Relaxed structures: TiSb

The crystal structure of TiSb was changed from P63/mmc to wurtzite, rocksalt or zinc blende. The composition was held, and the atoms and the lattice relaxed within each structure's symmetry.

TiSb (P63/mmc), started as P63/mmc, unstable to distortion according to a learned potential, relaxed in r2SCAN (VASP):
{"group": "P6_3/mmc", "cell": {"a": 4.052, "c": 6.202}, "sites": [["Sb", "2c", "1/3", "2/3", 0.25], ["Ti", "2a", 0, 0, 0]]}

TiSb (P63/mmc), started as wurtzite, unstable to distortion according to a learned potential, relaxed in r2SCAN (VASP):
{"group": "P6_3/mmc", "cell": {"a": 4.752, "c": 5.475}, "sites": [["Sb", "2c", "1/3", "2/3", 0.25], ["Ti", "2d", "1/3", "2/3", 0.75]]}

TiSb (P63/mmc), started as wurtzite, unstable to distortion according to a learned potential, relaxed in PBEsol (ABINIT):
{"group": "P6_3/mmc", "cell": {"a": 4.71, "c": 5.411}, "sites": [["Sb", "2c", "1/3", "2/3", 0.25], ["Ti", "2d", "1/3", "2/3", 0.75]]}

TiSb (P63/mmc), started as wurtzite, unstable to distortion according to a learned potential, relaxed in PBE (GPAW):
{"group": "P6_3/mmc", "cell": {"a": 4.766, "c": 5.484}, "sites": [["Sb", "2c", "1/3", "2/3", 0.25], ["Ti", "2d", "1/3", "2/3", 0.75]]}

TiSb (Fm-3m), relaxed in r2SCAN (VASP):
{"group": "Fm-3m", "cell": {"a": 5.589}, "sites": [["Sb", "4b", 0, 0, 0.5], ["Ti", "4a", 0, 0, 0]]}

TiSb (Fm-3m), relaxed in PBEsol (ABINIT):
{"group": "Fm-3m", "cell": {"a": 5.526}, "sites": [["Sb", "4b", 0, 0, 0.5], ["Ti", "4a", 0, 0, 0]]}

TiSb (Fm-3m), relaxed in PBE (GPAW):
{"group": "Fm-3m", "cell": {"a": 5.596}, "sites": [["Sb", "4b", 0, 0, 0.5], ["Ti", "4a", 0, 0, 0]]}

TiSb (F-43m), unstable to distortion according to a learned potential, relaxed in r2SCAN (VASP):
{"group": "F-43m", "cell": {"a": 6.242}, "sites": [["Sb", "4d", 0.25, 0.25, 0.75], ["Ti", "4a", 0, 0, 0]]}

TiSb (F-43m), unstable to distortion according to a learned potential, relaxed in PBEsol (ABINIT):
{"group": "F-43m", "cell": {"a": 6.175}, "sites": [["Sb", "4d", 0.25, 0.25, 0.75], ["Ti", "4a", 0, 0, 0]]}

TiSb (F-43m), unstable to distortion according to a learned potential, relaxed in PBE (GPAW):
{"group": "F-43m", "cell": {"a": 6.258}, "sites": [["Sb", "4d", 0.25, 0.25, 0.75], ["Ti", "4a", 0, 0, 0]]}
